Computed properties of LaEuV2O8 (I-4m2)

The starting structure is that of EuVO4 (I4_1/amd), with half of the Eu replaced by La in one ordered arrangement.

How was it computed?
The geometry is from PBEsol (VASP, 520 eV cutoff) under symmetry constraints. Single-point runs followed with MS2 (VASP). Values from the machine-learned potential PET-OMat-S follow a separate relaxation.

Computing times, on virtual CPUs of a shared Intel Xeon server
Method | k-points | One run
PBEsol (VASP) | 6×6×6 | 2.3 min on 16 CPUs
MS2 (VASP) | 6×6×6 | 48 min on 6 CPUs
HSE06 (VASP) | 3×3×3 | 20 min on 16 CPUs
PET-OMat-S | n/a | under 1 s on 1 CPU
One run is the wall time to compute the 12-atom cell from scratch, at fixed geometry with those k-points, plus any analysis of its bands, orbitals and charges, which differs between methods.

PBEsol often misses the gap of magnetic compounds like this one. PBEsol: Without U the 4f levels lie too near the Fermi level. MS2: Without U the 4f levels lie too near the Fermi level. The density of states is a broadened average over interpolated bands, and can be 20% or more from the value at the Fermi level itself. The spins were started parallel, and another order may lie lower. The k-mesh alone can make changes of about 3% in the density of states, so its trend here is hardly resolved.

Where are the atoms?
The crystal is tetragonal, I-4m2 (No. 119), with a = 7.338 Å, c = 6.417 Å. Its sites are O 8i (0, 0.323, 0.423), 8i (0.182, 0, 0.167); V 2a (0, 0, 0), 2c (0, 1/2, 1/4); La 2b (0, 0, 1/2); Eu 2d (1/2, 0, 1/4).

What does the calculation predict?
Property | Method and value
Formation energy (eV/atom) | PBEsol gives −2.971
Spin moment per atom (μB) | PBEsol gives 0.50, MS2 gives 0.50
Volume per atom (Å³) | PBEsol gives 14.40, PET-OMat-S gives 15.21
Bulk modulus (GPa) | PET-OMat-S gives 97
Density of states within 0.4 eV of E_F (states/eV per atom) | PBEsol gives 0.70, MS2 gives 0.28

It has no band gap in PBEsol, and the states at the Fermi level are mainly Eu f.

What is known of its stability?
At 0 K, PET-OMat-S finds no imaginary vibration at the zone centre.